Relaxed structures: ZrTiO4

Shear strain was applied to ZrTiO4 between [100] and [010]. The strain is the decrease of the right angle between them, in hundredths of a radian. Indices refer to the conventional cell of the ordered crystal (Cmmm). On the tetragonal axes of the simpler crystal in which Ti and Zr aren't told apart, [010] is of the type <110> and [100] is of the type <110>. Only the atoms relaxed in the strained cells.

ZrTiO4 (Cmmm), +1.5% shear strain between [100] and [010], relaxed in PBEsol (GPAW):
{"group": "P2/m", "cell": {"a": 4.679, "b": 3.104, "c": 4.75, "beta": 90.57}, "sites": [["O", "2m", 0.2076, 0, 0.2026], ["O", "2n", 0.3107, 0.5, 0.6838], ["Ti", "1g", 0.5, 0, 0.5], ["Zr", "1b", 0, 0.5, 0]]}

ZrTiO4 (Cmmm), +3% shear strain between [100] and [010], relaxed in PBEsol (GPAW):
{"group": "P2/m", "cell": {"a": 4.644, "b": 3.104, "c": 4.785, "beta": 90.57}, "sites": [["O", "2m", 0.2101, 0, 0.2003], ["O", "2n", 0.308, 0.5, 0.6813], ["Ti", "1g", 0.5, 0, 0.5], ["Zr", "1b", 0, 0.5, 0]]}

ZrTiO4 (Cmmm), +4.5% shear strain between [100] and [010], relaxed in PBEsol (GPAW):
{"group": "P2/m", "cell": {"a": 4.608, "b": 3.104, "c": 4.821, "beta": 90.57}, "sites": [["O", "2m", 0.2125, 0, 0.1981], ["O", "2n", 0.3054, 0.5, 0.6788], ["Ti", "1g", 0.5, 0, 0.5], ["Zr", "1b", 0, 0.5, 0]]}
